Relaxed structures: NaH2I

Sheets with different numbers of (001) layers were taken from layered NaH2I, stacked as in the bulk. Indices refer to the conventional cell of the ordered crystal (P21/m). Each sheet stands free in vacuum, and its atoms and in-plane lattice relaxed.

NaH2I (P21/m), relaxed in HSE06+D3 (VASP):
{"group": "P2_1/m", "cell": {"a": 4.451, "b": 4.48, "c": 9.497, "beta": 91.76}, "sites": [["H", "4f", 0.2266, 0.1666, 0.075], ["I", "2e", 0.2628, 0.25, 0.6832], ["Na", "2e", 0.2389, 0.25, 0.3493]]}

NaH2I (P21/m), relaxed in rev-vdW-DF2 (VASP):
{"group": "P2_1/m", "cell": {"a": 4.454, "b": 4.483, "c": 9.601, "beta": 91.8}, "sites": [["H", "4f", 0.2285, 0.1659, 0.0742], ["I", "2e", 0.2623, 0.25, 0.68], ["Na", "2e", 0.2399, 0.25, 0.3499]]}

NaH2I (P21/m), relaxed in LDA (SIESTA):
{"group": "P2_1/m", "cell": {"a": 4.333, "b": 4.381, "c": 8.917, "beta": 93.06}, "sites": [["H", "4f", 0.2095, 0.1578, 0.0799], ["I", "2e", 0.2682, 0.25, 0.691], ["Na", "2e", 0.2368, 0.25, 0.3447]]}

A sheet of NaH2I (P21/m), 2 layers, relaxed in rev-vdW-DF2 (VASP):
16
Lattice="4.4888 0 0 0 4.4575 0 0 0 30.7702" pbc="T T F"
H 0.745 0.97 6.51
H 1.499 0.97 6.51
I 3.367 3.185 8.914
Na 1.122 0.956 9.192
Na 3.367 3.181 12.079
I 1.122 0.952 12.359
H 2.989 3.13 14.691
H 3.744 3.13 14.691
H 0.745 0.68 16.079
H 1.499 0.68 16.079
I 3.367 2.858 18.412
Na 1.122 0.628 18.691
Na 3.367 2.853 21.578
I 1.122 0.625 21.857
H 2.99 2.84 24.26
H 3.743 2.84 24.26

A sheet of NaH2I (P21/m), 2 layers, relaxed in LDA (GPAW):
16
Lattice="4.3434 0 0 0 4.3037 0 0 0 30.7702" pbc="T T F"
H 0.698 0.931 7.123
H 1.473 0.931 7.123
I 3.258 3.084 9.163
Na 1.086 0.931 9.527
Na 3.258 3.088 12.255
I 1.086 0.941 12.613
H 2.869 3.161 14.681
H 3.646 3.161 14.681
H 0.698 0.517 16.09
H 1.474 0.517 16.09
I 3.258 2.737 18.157
Na 1.086 0.591 18.515
Na 3.258 2.747 21.243
I 1.086 0.594 21.607
H 2.87 2.747 23.647
H 3.645 2.747 23.647

A sheet of NaH2I (P21/m), 3 layers, relaxed in rev-vdW-DF2 (VASP):
24
Lattice="4.4882 0 0 0 4.4568 0 0 0 40.3672" pbc="T T F"
H 0.745 0.972 6.534
H 1.499 0.972 6.534
I 3.366 3.184 8.929
Na 1.122 0.956 9.212
Na 3.366 3.179 12.091
I 1.122 0.95 12.377
H 2.989 3.13 14.708
H 3.743 3.13 14.708
H 0.745 0.679 16.127
H 1.499 0.679 16.127
I 3.366 2.86 18.46
Na 1.122 0.632 18.745
Na 3.366 2.854 21.623
I 1.122 0.625 21.907
H 2.989 2.806 24.24
H 3.743 2.806 24.24
H 0.745 0.355 25.659
H 1.499 0.355 25.659
I 3.366 2.535 27.99
Na 1.122 0.306 28.276
Na 3.366 2.53 31.155
I 1.122 0.301 31.438
H 2.989 2.514 33.833
H 3.743 2.514 33.833
